Sc3InO6 (Pc)

This crystal was derived from In2O3 (Pbcn) by replacing 75% of the In by Sc in an ordered pattern.

How was it computed?
Structure relaxed by r2SCAN in the program VASP. Also run on that structure: the hybrid HSE06 (VASP). Relaxed separately: PBE (VASP).

Computing times, on virtual CPUs of a shared server
Method | k-points | One run
r2SCAN (VASP) | 3×4×4 | not given
r2SCAN (GPAW) | 3×4×4 | 64 min on 8 CPUs
PBE (VASP) | 3×4×4 | not given
SCAN (VASP) | 3×4×4 | not given
HSE06 (VASP) | 2×2×2 | not given
One run is the wall time to compute the 20-atom cell from scratch, at fixed geometry with those k-points, plus any analysis of its bands, orbitals and charges, which differs between methods.

What does the calculation predict?
Method | Band gap (eV) | Formation energy (eV/atom) | Volume per atom (Å³) | Harmonic-mean electron mass (m_e)
r2SCAN | 4.41 | −3.317 | 11.65 | 0.611
HSE06 | 5.44 | n/a | n/a | n/a
PBE | 3.61 | −2.986 | 11.89 | 0.576

In r2SCAN the gap is direct; the valence edge is mainly O p.

What is known of its stability?
At 0 K, the machine-learned potential MACE-MPA-0 finds no imaginary vibration in a supercell of 80 atoms. Its r2SCAN energy of mixing from In2O3 and Sc2O3 in the Pbcn structure is +10 meV/atom.

Where are the atoms?
{"space_group": "Pc (No. 7)", "abc_angstrom": [5.389, 5.527, 9.488], "angles": [90, 124.46, 90], "sites": [["O", "2a", 0.7603, 0.3432, 0.1523], ["O", "2a", 0.2508, 0.1396, 0.8531], ["O", "2a", 0.5332, 0.1515, 0.6519], ["O", "2a", 0.4484, 0.3595, 0.3441], ["O", "2a", 0.0453, 0.5075, 0.4952], ["O", "2a", 0.9545, 0.0011, 0.9962], ["Sc", "2a", 0.641, 0.7219, 0.3881], ["Sc", "2a", 0.36, 0.218, 0.1141], ["Sc", "2a", 0.1364, 0.2236, 0.3877], ["In", "2a", 0.8701, 0.718, 0.1172]]}